NaLaHf2O6 (P4/mmm)

The starting structure is that of SrTiO3 (Pm-3m), with Sr replaced by equal parts of Na and La and Ti replaced by Hf in one ordered arrangement.

How was it computed?
The geometry is from PBE (VASP, 520 eV cutoff) under symmetry constraints. Single-point runs followed with the hybrid PBE0@PBE (GPAW) and r2SCAN (GPAW). Values from the machine-learned potential MACE-MPA-0 follow a separate relaxation.

Computing times, on virtual CPUs of a shared server
Method | k-points | One run
PBE (VASP) | 6×6×3 | not given
r2SCAN (GPAW) | 6×6×3 | 16 min on 4 CPUs
PBE0@PBE (GPAW) | 4×4×2 | 3.8 min on 4 CPUs
MACE-MPA-0 | n/a | under 1 s on 1 CPU
One run is the wall time to compute the 10-atom cell from scratch, at fixed geometry with those k-points, plus any analysis of its bands, orbitals and charges, which differs between methods.

A machine-learned potential finds that this structure, once disturbed, distorts and gains at least 59 meV per atom.

Where are the atoms?
The crystal is tetragonal (P4/mmm). Its primitive cell in POSCAR format:
NaLaHf2O6
1.0
4.0829 0 0
0 4.0829 0
0 0 8.2883
O Na La Hf
6 1 1 2
Direct
0 0.5 0.2799
0.5 0 0.2799
0.5 0.5 0
0 0.5 0.7201
0.5 0 0.7201
0.5 0.5 0.5
0 0 0
0 0 0.5
0.5 0.5 0.2459
0.5 0.5 0.7541

What does the calculation predict?
Property | Method and value
Band gap (eV) | PBE gives 3.50, PBE0@PBE gives 6.03, r2SCAN gives 4.09
Formation energy (eV/atom) | PBE gives −3.271, MACE-MPA-0 gives −3.420
Volume per atom (Å³) | PBE gives 13.82, MACE-MPA-0 gives 13.84
Bulk modulus (GPa) | PBE gives 168, MACE-MPA-0 gives 173
Mean electronic permittivity | PBE gives 4.48
Shear modulus (GPa) | PBE gives 85, MACE-MPA-0 gives 79

In PBE the gap is indirect; the valence edge is mainly O p; the conduction edge is mainly La f and Hf d.

What is known of its stability?
At 0 K, PBE finds it unstable, with imaginary vibration at the zone centre (down to 76i cm⁻¹).